Relaxed structures: Ga2AlP2As

One point defect at a time was put into Ga2AlP2As: Al-on-Ga antisite (next to 3 As and 1 P); As vacancy. The perfect cell has 24 atoms. Its lattice was held, and the atoms relaxed.

A neutral Al-on-Ga antisite (next to 3 As and 1 P) in Ga2AlP2As (P3m1), 24-atom cell, relaxed in PBEsol (VASP):
{"group": "P3m1", "cell": {"a": 7.806, "c": 9.567}, "sites": [["Al", "1a", 0, 0, 0.6586], ["Al", "1c", "2/3", "1/3", 0.0067], ["Al", "3d", 0.1668, 0.3337, 0.0071], ["As", "1c", "2/3", "1/3", 0.7501], ["As", "3d", 0.1666, 0.3332, 0.7505], ["Ga", "1b", "1/3", "2/3", 0.3341], ["Ga", "3d", 0.0002, 0.5001, 0.6593], ["Ga", "3d", 0.3338, 0.1669, 0.3335], ["P", "1a", 0, 0, 0.4122], ["P", "1b", "1/3", "2/3", 0.0871], ["P", "3d", 0, 0.5, 0.4136], ["P", "3d", 0.3335, 0.1668, 0.0863]]}

A neutral As vacancy in Ga2AlP2As (P3m1), 24-atom cell, relaxed in PBEsol (VASP):
{"group": "P3m1", "cell": {"a": 7.806, "c": 9.567}, "sites": [["Al", "1a", 0, 0, 0.9884], ["Al", "3d", 0.5007, 0.0015, 0.005], ["As", "3d", 0.501, 0.002, 0.7481], ["Ga", "1b", "1/3", "2/3", 0.6579], ["Ga", "1c", "2/3", "1/3", 0.3442], ["Ga", "3d", 0.1645, 0.329, 0.3307], ["Ga", "3d", 0.3038, 0.1519, 0.6703], ["P", "1b", "1/3", "2/3", 0.4074], ["P", "1c", "2/3", "1/3", 0.0912], ["P", "3d", 0.1646, 0.3291, 0.0798], ["P", "3d", 0.3283, 0.1641, 0.4196]]}
